Relaxed structures: In4Te2SeS

One point defect at a time was put into In4Te2SeS: In vacancy (site 1 of 4); Te-on-In antisite (site 1 of 4). The perfect cell has 32 atoms. Its lattice was held, and the atoms relaxed.

In4Te2SeS (P3m1), relaxed in PBE+D3(BJ) (VASP):
{"group": "P3m1", "cell": {"a": 4.149, "c": 16.947}, "sites": [["In", "1a", 0, 0, 0.1667], ["In", "1a", 0, 0, 0.3301], ["In", "1c", "2/3", "1/3", 0.6719], ["In", "1c", "2/3", "1/3", 0.8373], ["S", "1a", 0, 0, 0.8969], ["Se", "1a", 0, 0, 0.5999], ["Te", "1c", "2/3", "1/3", 0.0791], ["Te", "1c", "2/3", "1/3", 0.4181]]}

A neutral In vacancy (site 1 of 4) in In4Te2SeS (P3m1), 32-atom cell, spin-polarized, relaxed in PBE+D3(BJ) (VASP):
{"group": "P3m1", "cell": {"a": 8.297, "c": 16.947}, "sites": [["In", "1a", 0, 0, 0.6717], ["In", "1a", 0, 0, 0.8354], ["In", "1b", "1/3", "2/3", 0.401], ["In", "3d", 0.0051, 0.5025, 0.8362], ["In", "3d", 0.3206, 0.1603, 0.3126], ["In", "3d", 0.3515, 0.1757, 0.1444], ["In", "3d", 0.5046, 0.0092, 0.6714], ["S", "1a", 0, 0, 0.1018], ["S", "3d", 0.011, 0.5055, 0.1041], ["Se", "1a", 0, 0, 0.396], ["Se", "3d", 0.5133, 0.0266, 0.3977], ["Te", "1b", "1/3", "2/3", 0.5868], ["Te", "1b", "1/3", "2/3", 0.927], ["Te", "3d", 0.3312, 0.1656, 0.5814], ["Te", "3d", 0.3342, 0.1671, 0.9217]]}

A neutral Te-on-In antisite (site 1 of 4) in In4Te2SeS (P3m1), 32-atom cell, spin-polarized, relaxed in PBE+D3(BJ) (VASP):
32
Lattice="8.2973 0 0 -4.1487 7.1857 0 0 0 16.9469" pbc="T T T"
S 2.06 3.669 1.637
S 0.352 7.163 1.72
S -2.089 3.73 1.756
S 3.792 7.167 1.778
Te 2.054 0.553 2.581
In 0.11 4.812 2.724
In 4.011 4.788 2.738
In 6.19 1.431 2.894
In 2.044 1.127 5.443
In -0.022 4.802 5.513
In 4.13 4.794 5.525
In 6.194 1.299 5.658
Se 2.049 3.516 6.687
Se 4.112 0.013 6.757
Se 8.277 0.01 6.756
Se -2.09 3.698 6.846
Te 2.067 1.209 9.904
Te 6.214 1.208 9.909
Te 0.018 4.811 9.898
Te 4.112 4.81 9.896
In -0.005 0.013 11.398
In 4.138 0.014 11.401
In -2.084 3.628 11.36
In 2.065 3.593 11.413
In -2.083 3.632 14.136
In -0.004 0.021 14.176
In 4.142 0.022 14.18
In 2.067 3.59 14.192
Te 6.219 1.245 15.633
Te -0.01 4.805 15.649
Te 2.068 1.198 15.687
Te 4.143 4.806 15.65
